Relaxed structures: Ca3MgN

In Ca3MgN, one N atom in 7 was replaced by C, O or P. All runs used one cell of 35 atoms, in which the atoms and the lattice relaxed.

Ca3MgN (Pm-3m), relaxed in r2SCAN+D4:
{"group": "Pm-3m", "cell": {"a": 4.99}, "sites": [["Ca", "3c", 0, 0.5, 0.5], ["Mg", "1a", 0, 0, 0], ["N", "1b", 0.5, 0.5, 0.5]]}

C substituting for N in Ca3MgN (Pm-3m), 1 in 7, relaxed in r2SCAN:
{"group": "R-3", "cell": {"a": 18.792, "c": 8.702}, "sites": [["C", "3b", 0, 0, 0.5], ["Ca", "9e", 0, 0.5, 0], ["Ca", "18f", 0.0228, 0.6193, 0.3344], ["Ca", "18f", 0.0238, 0.1222, 0.3284], ["Ca", "18f", 0.0726, 0.8567, 0], ["Mg", "3a", 0, 0, 0], ["Mg", "18f", 0.0471, 0.2367, 0.6651], ["N", "18f", 0.0469, 0.2389, 0.1648]]}

C substituting for N in Ca3MgN (Pm-3m), 1 in 7, relaxed in PBEsol:
{"group": "R-3", "cell": {"a": 18.608, "c": 8.614}, "sites": [["C", "3b", 0, 0, 0.5], ["Ca", "9e", 0, 0.5, 0], ["Ca", "18f", 0.023, 0.6193, 0.3344], ["Ca", "18f", 0.0238, 0.1219, 0.3291], ["Ca", "18f", 0.0724, 0.8567, 0], ["Mg", "3a", 0, 0, 0], ["Mg", "18f", 0.0472, 0.237, 0.6654], ["N", "18f", 0.0471, 0.239, 0.1646]]}

C substituting for N in Ca3MgN (Pm-3m), 1 in 7, relaxed in HSE06:
{"group": "R-3", "cell": {"a": 18.822, "c": 8.715}, "sites": [["C", "3b", 0, 0, 0.5], ["Ca", "9e", 0, 0.5, 0], ["Ca", "18f", 0.0228, 0.6192, 0.3342], ["Ca", "18f", 0.0237, 0.1221, 0.3288], ["Ca", "18f", 0.0726, 0.8568, 0], ["Mg", "3a", 0, 0, 0], ["Mg", "18f", 0.047, 0.2369, 0.6653], ["N", "18f", 0.0467, 0.2388, 0.1648]]}

O substituting for N in Ca3MgN (Pm-3m), 1 in 7, relaxed in r2SCAN:
{"group": "R-3", "cell": {"a": 18.69, "c": 8.649}, "sites": [["Ca", "9e", 0, 0.5, 0], ["Ca", "18f", 0.0235, 0.6189, 0.3329], ["Ca", "18f", 0.0242, 0.1209, 0.3306], ["Ca", "18f", 0.0714, 0.8571, 0.9999], ["Mg", "3a", 0, 0, 0], ["Mg", "18f", 0.0474, 0.2371, 0.6658], ["N", "18f", 0.0473, 0.2369, 0.1686], ["O", "3b", 0, 0, 0.5]]}

O substituting for N in Ca3MgN (Pm-3m), 1 in 7, relaxed in PBEsol:
{"group": "R-3", "cell": {"a": 18.512, "c": 8.567}, "sites": [["Ca", "9e", 0, 0.5, 0], ["Ca", "18f", 0.0236, 0.6189, 0.3329], ["Ca", "18f", 0.0241, 0.1209, 0.3307], ["Ca", "18f", 0.0714, 0.8571, 0.9999], ["Mg", "3a", 0, 0, 0], ["Mg", "18f", 0.0474, 0.2372, 0.6659], ["N", "18f", 0.0473, 0.2368, 0.1687], ["O", "3b", 0, 0, 0.5]]}

O substituting for N in Ca3MgN (Pm-3m), 1 in 7, relaxed in HSE06:
{"group": "R-3", "cell": {"a": 18.725, "c": 8.665}, "sites": [["Ca", "9e", 0, 0.5, 0], ["Ca", "18f", 0.0234, 0.6188, 0.3328], ["Ca", "18f", 0.0242, 0.1212, 0.3302], ["Ca", "18f", 0.0714, 0.857, 0.9998], ["Mg", "3a", 0, 0, 0], ["Mg", "18f", 0.0474, 0.237, 0.6656], ["N", "18f", 0.0474, 0.237, 0.1684], ["O", "3b", 0, 0, 0.5]]}

P substituting for N in Ca3MgN (Pm-3m), 1 in 7, relaxed in r2SCAN:
{"group": "R-3", "cell": {"a": 18.994, "c": 8.797}, "sites": [["Ca", "9e", 0, 0.5, 0], ["Ca", "18f", 0.0212, 0.6194, 0.3345], ["Ca", "18f", 0.0248, 0.13, 0.3162], ["Ca", "18f", 0.0739, 0.8557, 0.9998], ["Mg", "3a", 0, 0, 0], ["Mg", "18f", 0.0466, 0.2351, 0.6639], ["N", "18f", 0.0474, 0.241, 0.1617], ["P", "3b", 0, 0, 0.5]]}

P substituting for N in Ca3MgN (Pm-3m), 1 in 7, relaxed in PBEsol:
{"group": "R-3", "cell": {"a": 18.81, "c": 8.712}, "sites": [["Ca", "9e", 0, 0.5, 0], ["Ca", "18f", 0.0213, 0.6195, 0.3349], ["Ca", "18f", 0.0248, 0.1299, 0.3161], ["Ca", "18f", 0.074, 0.8556, 0.9999], ["Mg", "3a", 0, 0, 0], ["Mg", "18f", 0.0465, 0.2348, 0.6637], ["N", "18f", 0.0476, 0.2411, 0.1615], ["P", "3b", 0, 0, 0.5]]}

P substituting for N in Ca3MgN (Pm-3m), 1 in 7, relaxed in r2SCAN+D4:
{"group": "R-3", "cell": {"a": 18.951, "c": 8.779}, "sites": [["Ca", "9e", 0, 0.5, 0], ["Ca", "18f", 0.0213, 0.6194, 0.3348], ["Ca", "18f", 0.0248, 0.1299, 0.3161], ["Ca", "18f", 0.074, 0.8557, 0.9999], ["Mg", "3a", 0, 0, 0], ["Mg", "18f", 0.0465, 0.235, 0.6638], ["N", "18f", 0.0474, 0.241, 0.1616], ["P", "3b", 0, 0, 0.5]]}

P substituting for N in Ca3MgN (Pm-3m), 1 in 7, relaxed in HSE06:
{"group": "R-3", "cell": {"a": 19.026, "c": 8.813}, "sites": [["Ca", "9e", 0, 0.5, 0], ["Ca", "18f", 0.021, 0.6192, 0.3338], ["Ca", "18f", 0.0248, 0.1302, 0.3162], ["Ca", "18f", 0.0739, 0.8557, 0.9997], ["Mg", "3a", 0, 0, 0], ["Mg", "18f", 0.0465, 0.2349, 0.6638], ["N", "18f", 0.0472, 0.2408, 0.1619], ["P", "3b", 0, 0, 0.5]]}
